Relaxed structures: Hg2PI

The amount of Se in Hg2PI was varied, by putting it in place of one P atom in cells of 28 and 16 atoms. In each cell the atoms and the lattice relaxed.

Hg2PI (R3m), relaxed in PBE (VASP):
{"group": "R3m", "cell": {"a": 4.442, "c": 24.053}, "sites": [["Hg", "3a", 0, 0, 0.5272], ["Hg", "3a", 0, 0, 0.9696], ["I", "3a", 0, 0, 0.1236], ["P", "3a", 0, 0, 0.6295]]}

Se substituting for P in Hg2PI (R3m), 14.3% Se, relaxed in PBE (VASP):
{"group": "R3", "cell": {"a": 11.871, "c": 23.949}, "sites": [["Hg", "3a", 0, 0, 0.257], ["Hg", "3a", 0, 0, 0.8062], ["Hg", "9b", 0.0458, 0.2357, 0.4786], ["Hg", "9b", 0.0535, 0.264, 0.924], ["Hg", "9b", 0.1427, 0.712, 0.812], ["Hg", "9b", 0.1453, 0.7168, 0.2575], ["I", "3a", 0, 0, 0.4084], ["I", "9b", 0.0454, 0.2379, 0.0758], ["I", "9b", 0.1407, 0.7147, 0.4094], ["P", "9b", 0.0491, 0.2346, 0.582], ["P", "9b", 0.1405, 0.7083, 0.9154], ["Se", "3a", 0, 0, 0.9143]]}

Se substituting for P in Hg2PI (R3m), 25% Se, relaxed in PBE (VASP):
{"group": "R3m", "cell": {"a": 9.006, "c": 23.807}, "sites": [["Hg", "3a", 0, 0, 0.5249], ["Hg", "3a", 0, 0, 0.9802], ["Hg", "9b", 0.1693, 0.3385, 0.3078], ["Hg", "9b", 0.1806, 0.3612, 0.86], ["I", "3a", 0, 0, 0.3752], ["I", "9b", 0.0097, 0.5048, 0.3789], ["P", "9b", 0.1699, 0.3398, 0.2037], ["Se", "3a", 0, 0, 0.8685]]}
